Relaxed structures: ZrWAl6

The amount of Sn in strained ZrWAl6 was varied, by putting it in place of one Al atom (next to 8 Al, 2 W and 2 Zr) in cells of 48, 24 and 16 atoms. In each cell the atoms and the lattice normal to the strained plane relaxed.

Sn substituting for Al (next to 8 Al, 2 W and 2 Zr) in ZrWAl6 (C2/m), under +1% of biaxial strain in the (001) plane ({101} on the underlying tetragonal axes), 2.78% Sn, relaxed in PBEsol (VASP):
48
Lattice="-0.722 5.9972 7.0219 3.6885 -4.7836 7.0219 8.7838 3.5935 0.0183" pbc="T T T"
Zr 8.766 3.586 0.059
Al 6.198 2.535 0.978
Al 3.554 1.454 1.951
Al 1.04 0.426 2.623
Al 6.221 0.391 2.674
Al 4.712 4.082 2.674
W 3.761 -0.776 3.501
W 7.335 3.001 3.532
W 2.139 3.19 3.501
Al 9.909 1.874 4.364
Al 4.846 1.983 4.357
Al 8.381 5.609 4.364
Sn 2.294 0.939 5.1
Al 7.414 0.893 5.212
Al 5.914 4.56 5.212
Al 3.746 -2.719 5.25
Al 0.766 4.565 5.25
Al 4.841 -0.178 6.103
Al 9.909 -0.168 6.144
Al 8.414 3.442 6.093
Al 3.328 3.52 6.103
Al 6.95 7.065 6.144
Zr 2.226 -1.198 7.003
Zr 0.748 2.415 7.003
Zr 5.889 2.409 6.982
Zr 7.349 -1.206 7.064
Zr 4.396 6.011 7.064
Al 3.339 1.366 7.936
Al 8.441 1.364 7.929
Al 6.977 4.943 7.929
Al 4.775 -2.221 7.974
Al 1.849 4.931 7.974
Al 5.839 0.348 8.794
Al 4.409 3.845 8.794
Al 9.505 3.888 8.803
Al 10.912 0.292 8.857
Al 7.987 7.44 8.857
Al 3.306 -0.706 9.664
Al 1.864 2.821 9.664
Al 6.989 2.859 9.665
W 4.428 1.811 10.534
W 9.525 1.87 10.542
W 8.105 5.342 10.542
Al 6.982 0.814 11.405
Al 5.551 4.313 11.405
Al 10.648 4.356 11.418
Al 8.128 3.325 12.285
Al 5.527 2.261 13.186

Sn substituting for Al (next to 8 Al, 2 W and 2 Zr) in ZrWAl6 (C2/m), under +1% of biaxial strain in the (001) plane ({101} on the underlying tetragonal axes), 5.56% Sn, relaxed in PBEsol (VASP):
24
Lattice="-2.1866 -7.1872 -0.0088 -6.5971 3.5937 -0.0088 2.9091 1.1901 -7.0403" pbc="T T T"
Zr -0.752 -2.399 -7.033
Zr -2.218 1.184 -7.033
Al -3.303 -3.461 -6.129
Al 0.348 0.142 -6.082
Al -4.782 0.154 -6.129
Al -0.777 -4.55 -5.271
Al -3.744 2.701 -5.271
Al -2.289 -0.937 -5.147
Al -4.8 -1.964 -4.442
Al 0.342 -1.977 -4.387
Al -1.142 1.65 -4.387
W -2.134 -3.135 -3.555
W -3.72 0.74 -3.555
W -7.316 -2.993 -3.531
Al -4.769 -4.071 -2.69
Al -6.255 -0.439 -2.69
Al -1.042 -0.426 -2.676
Sn -3.592 -1.47 -1.89
Al -2.144 -5.086 -1.798
Al -5.094 2.125 -1.798
Al -6.251 -2.557 -0.905
Al -1.053 -2.564 -0.904
Al -2.548 1.09 -0.904
Zr -0.006 -0.002 -0.008

Sn substituting for Al (next to 8 Al, 2 W and 2 Zr) in ZrWAl6 (C2/m), under +1% of biaxial strain in the (001) plane ({101} on the underlying tetragonal axes), 8.33% Sn, relaxed in PBEsol (VASP):
16
Lattice="5.127 -0.0001 0.0111 0.7508 2.4058 7.0797 -2.1866 -7.1872 -0.0122" pbc="T T T"
Zr 2.924 -7.173 0.006
Zr 1.482 -3.611 0.013
Al -1.104 -4.634 0.953
Al 2.6 -1.046 0.959
Al -0.003 -2.114 1.74
Al 1.362 -5.723 1.944
Al 1.056 0.416 2.644
Al 2.56 -3.126 2.657
W -0.058 -4.023 3.514
W 3.788 -0.749 3.52
Al 2.585 -5.161 4.368
Al 1.13 -1.692 4.384
Sn 2.29 0.927 5.165
Al 3.71 -2.67 5.304
Al 1.124 -3.683 6.205
Al 4.802 -0.19 6.17
